Relaxed structures: GaAlN2

In GaAlN2, every Ga atom was replaced by B or In. Each began in the structure of GaAlN2, and the atoms and the lattice relaxed within its symmetry.

BAlN2 (P3m1), relaxed in LDA (VASP):
{"group": "P3m1", "cell": {"a": 2.824, "c": 9.302}, "sites": [["Al", "1a", 0, 0, 0.4854], ["Al", "1b", "1/3", "2/3", 0.764], ["B", "1a", 0, 0, 0.0219], ["B", "1b", "1/3", "2/3", 0.2444], ["N", "1a", 0, 0, 0.1875], ["N", "1a", 0, 0, 0.6837], ["N", "1b", "1/3", "2/3", 0.4067], ["N", "1b", "1/3", "2/3", 0.9664]]}

InAlN2 (P3m1), relaxed in LDA (VASP):
{"group": "P3m1", "cell": {"a": 3.291, "c": 10.78}, "sites": [["Al", "1a", 0, 0, 0.5152], ["Al", "1b", "1/3", "2/3", 0.7389], ["In", "1a", 0, 0, 0.989], ["In", "1b", "1/3", "2/3", 0.2646], ["N", "1a", 0, 0, 0.1862], ["N", "1a", 0, 0, 0.6888], ["N", "1b", "1/3", "2/3", 0.4658], ["N", "1b", "1/3", "2/3", 0.9114]]}

InAlN2 (P3m1), held on the lattice of GaAlN2, relaxed in LDA (VASP):
{"group": "P3m1", "cell": {"a": 3.125, "c": 10.113}, "sites": [["Al", "1a", 0, 0, 0.5143], ["Al", "1b", "1/3", "2/3", 0.7342], ["In", "1a", 0, 0, 0.9887], ["In", "1b", "1/3", "2/3", 0.2679], ["N", "1a", 0, 0, 0.1865], ["N", "1a", 0, 0, 0.6899], ["N", "1b", "1/3", "2/3", 0.4697], ["N", "1b", "1/3", "2/3", 0.9088]]}
